Hf6Mo3TlIn2 (Cmmm)

Hf6Mo3TlIn2 was derived from Hf2MoIn (P4/mmm) by replacing 33.3% of the In by Tl in an ordered pattern.

Method
We optimised the atoms and lattice with plane-wave r2SCAN in our DFT code, keeping the symmetry. For comparison we relaxed it with the hybrid HSE06 (our DFT code), PBEsol (our DFT code) and the hybrid HSE03 (our DFT code).

Computing times, on virtual CPUs of a shared AMD EPYC server
Method | k-points | One run
r2SCAN (our DFT code) | 7×5×7 | 88 s on 2 CPUs
PBEsol (our DFT code) | 7×5×7 | 90 s on 1 CPU
LAK (VASP) | 7×5×7 | not given
MS-PBEl (VASP) | 7×5×7 | not given
HSE06 (our DFT code) | 7×5×7 | 69 s on 16 CPUs
HSE03 (our DFT code) | 7×5×7 | 70 s on 16 CPUs
PBEsol+DMFT (w2dynamics) | 8×6×8 | not given
One run is the wall time to compute the 12-atom cell from scratch, at fixed geometry with those k-points, plus any analysis of its bands, orbitals and charges, which differs between methods. DMFT's k-points and times are for primitive cells, which can have fewer atoms, and one run covers its bands and all the iterations of its loop.

HSE06 tends to make a metal's bands too wide and its moments too large, so a GGA is often nearer to measurement. HSE03 tends to make a metal's bands too wide and its moments too large, so a GGA is often nearer to measurement. HSE03 is the screened hybrid HSE with about the range that was first printed for it, which is shorter than HSE06's. The density of states is a broadened average over interpolated bands, and can be 20% or more from the value at the Fermi level itself.

Structure
The crystal is orthorhombic (Cmmm). Its primitive cell in POSCAR format:
Hf6Mo3TlIn2
1.0
-3.4518 -3.4518 0
0 0 -6.7221
6.9074 -3.4555 0
Mo Tl In Hf
3 1 2 6
Direct
0.5 0 0
0.8335 0 0.667
0.1665 0 0.333
0.5 0.5 0
0.8318 0.5 0.6637
0.1682 0.5 0.3363
0 0.7763 0
0.3334 0.7767 0.6667
0.6666 0.7767 0.3333
0 0.2237 0
0.3334 0.2233 0.6667
0.6666 0.2233 0.3333

Stability
At 0 K, r2SCAN finds no imaginary vibration at the zone centre.

Properties
Property | r2SCAN | HSE06 | PBEsol | HSE03
Formation energy (eV/atom) | −0.223 | −0.227 | −0.198 | n/a
Volume per atom (Å³) | 20.04 | 20.13 | 19.54 | 20.16
Bulk modulus (GPa) | n/a | n/a | 134 | n/a
Density of states within 0.4 eV of E_F (states/eV per atom) | 0.51 | 0.39 | 0.57 | 0.43
Shear modulus (GPa) | n/a | n/a | 56 | n/a
Debye temperature from elasticity (K) | n/a | n/a | 260 | n/a

It has no band gap in r2SCAN, and the states at the Fermi level are mainly Hf d and Mo d. It has none in HSE06 or HSE03 either. The machine-learned potential SevenNet-0 has no result, as it relaxes the crystal to another structure. Dynamical mean-field theory (PBEsol+DMFT in w2dynamics; U = 3.2 eV and J = 0.53 eV on Mo d) describes the paramagnet at 600 K. Such results depend on U and J. The paramagnet is a Fermi liquid. It has a mass enhancement of 1.0 and no large unscreened d moment.